Relaxed structures: NaLaZr2O6

In NaLaZr2O6, every Zr atom was replaced by Ti or Hf. Each began in the structure of NaLaZr2O6, and the atoms and the lattice relaxed within its symmetry.

NaLaZr2O6 (P4/mmm), unstable to distortion according to a learned potential, relaxed in PBEsol (CP2K):
{"group": "P4/mmm", "cell": {"a": 4.075, "c": 8.31}, "sites": [["La", "1c", 0.5, 0.5, 0], ["Na", "1d", 0.5, 0.5, 0.5], ["O", "1a", 0, 0, 0], ["O", "1b", 0, 0, 0.5], ["O", "4i", 0, 0.5, 0.2166], ["Zr", "2g", 0, 0, 0.2537]]}

NaLaTi2O6 (P4/mmm), unstable to distortion according to a learned potential, relaxed in PBEsol (CP2K):
{"group": "P4/mmm", "cell": {"a": 3.859, "c": 7.803}, "sites": [["La", "1c", 0.5, 0.5, 0], ["Na", "1d", 0.5, 0.5, 0.5], ["O", "1a", 0, 0, 0], ["O", "1b", 0, 0, 0.5], ["O", "4i", 0, 0.5, 0.2332], ["Ti", "2g", 0, 0, 0.2595]]}

NaLaHf2O6 (P4/mmm), unstable to distortion according to a learned potential, relaxed in PBEsol (CP2K):
{"group": "P4/mmm", "cell": {"a": 4.031, "c": 8.192}, "sites": [["Hf", "2g", 0, 0, 0.2546], ["La", "1c", 0.5, 0.5, 0], ["Na", "1d", 0.5, 0.5, 0.5], ["O", "1a", 0, 0, 0], ["O", "1b", 0, 0, 0.5], ["O", "4i", 0, 0.5, 0.2207]]}

NaLaTi2O6 (P4/mmm), held on the lattice of NaLaZr2O6, relaxed in PBEsol (CP2K):
{"group": "P4/mmm", "cell": {"a": 4.075, "c": 8.31}, "sites": [["La", "1c", 0.5, 0.5, 0], ["Na", "1d", 0.5, 0.5, 0.5], ["O", "1a", 0, 0, 0], ["O", "1b", 0, 0, 0.5], ["O", "4i", 0, 0.5, 0.2279], ["Ti", "2g", 0, 0, 0.2562]]}
